Ba4SnSi3Ge4 (P1)

Ba4SnSi3Ge4 was derived from BaSi2 (P-3m1) by making a 2 + 2 superlattice of Si and Ge (11-20) planes, then replacing 25% of the Si by Sn in an ordered pattern.

The geometry is from r2SCAN (VASP, 520 eV cutoff). Values from PBEsol (GPAW) and the machine-learned potential PET-OMat-S follow a separate relaxation.

Computing times, on virtual CPUs of a shared Intel Xeon server
Method | k-points | One run
r2SCAN (VASP) | 7×5×4 | not given
PBEsol (GPAW) | 7×5×4 | 3.6 min on 8 CPUs
PET-OMat-S | n/a | under 1 s on 1 CPU
One run is the wall time to compute the 12-atom cell from scratch, at fixed geometry with those k-points, plus any analysis of its bands, orbitals and charges, which differs between methods.

The density of states is a broadened average over interpolated bands, and can be 20% or more from the value at the Fermi level itself.

data_Ba4SnSi3Ge4
_symmetry_space_group_name_H-M 'P1'
_symmetry_Int_Tables_number 1
_cell_length_a 5.43
_cell_length_b 7.323
_cell_length_c 8.477
_cell_angle_alpha 89.9
_cell_angle_beta 89.89
_cell_angle_gamma 89.87
loop_
_atom_site_label
_atom_site_fract_x
_atom_site_fract_y
_atom_site_fract_z
Ge1 0.5854 0.6709 0.9964
Sn1 0.5767 0.6652 0.5022
Ge2 0.5854 0.1672 0.2539
Si1 0.5676 0.1634 0.747
Ge3 0.422 0.3312 0.996
Si2 0.421 0.3163 0.5045
Ge4 0.4011 0.8408 0.2384
Si3 0.4185 0.8445 0.7612
Ba1 0.9867 0.0056 0.9958
Ba2 0.0071 0.0037 0.5044
Ba3 0.0156 0.4951 0.2469
Ba4 0.013 0.4961 0.7531

Property | Method and value
Formation energy (eV/atom) | r2SCAN gives −0.523, PBEsol gives −0.490, PET-OMat-S gives −0.436
Volume per atom (Å³) | r2SCAN gives 28.09, PBEsol gives 27.25, PET-OMat-S gives 28.68
Bulk modulus (GPa) | PET-OMat-S gives 41
Density of states within 0.4 eV of E_F (states/eV per atom) | r2SCAN gives 0.18, PBEsol gives 0.26

It has no band gap in r2SCAN.

At 0 K, PET-OMat-S finds no imaginary vibration in a supercell of 24 atoms. Its r2SCAN energy of mixing from BaSiGe and BaSnGe in the P2/c structure is +11 meV/atom.